Relaxed structures: MnFe2Ni2

A uniaxial stress strained MnFe2Ni2 along [001]. Positive strain is tensile. The atoms and the rest of the lattice relaxed, so that the only stress is the imposed one.

MnFe2Ni2 (I4mm), -1% uniaxial strain along [001], spin-polarized, relaxed in PBE (VASP):
{"group": "I4mm", "cell": {"a": 2.487, "c": 17.431}, "sites": [["Fe", "2a", 0, 0, 0.5985], ["Fe", "2a", 0, 0, 0.9949], ["Mn", "2a", 0, 0, 0.4038], ["Ni", "2a", 0, 0, 0.2001], ["Ni", "2a", 0, 0, 0.8027]]}

MnFe2Ni2 (I4mm), +1% uniaxial strain along [001], spin-polarized, relaxed in PBE (VASP):
{"group": "I4mm", "cell": {"a": 2.469, "c": 17.783}, "sites": [["Fe", "2a", 0, 0, 0.5984], ["Fe", "2a", 0, 0, 0.9952], ["Mn", "2a", 0, 0, 0.4036], ["Ni", "2a", 0, 0, 0.2001], ["Ni", "2a", 0, 0, 0.8028]]}

MnFe2Ni2 (I4mm), +2% uniaxial strain along [001], spin-polarized, relaxed in PBE (VASP):
{"group": "I4mm", "cell": {"a": 2.462, "c": 17.959}, "sites": [["Fe", "2a", 0, 0, 0.5982], ["Fe", "2a", 0, 0, 0.9952], ["Mn", "2a", 0, 0, 0.4036], ["Ni", "2a", 0, 0, 0.2001], ["Ni", "2a", 0, 0, 0.8029]]}

MnFe2Ni2 (I4mm), +2% uniaxial strain along [001], other dimensions held, spin-polarized, relaxed in PBE (VASP):
{"group": "I4mm", "cell": {"a": 2.478, "c": 17.959}, "sites": [["Fe", "2a", 0, 0, 0.5982], ["Fe", "2a", 0, 0, 0.9949], ["Mn", "2a", 0, 0, 0.4038], ["Ni", "2a", 0, 0, 0.2001], ["Ni", "2a", 0, 0, 0.803]]}
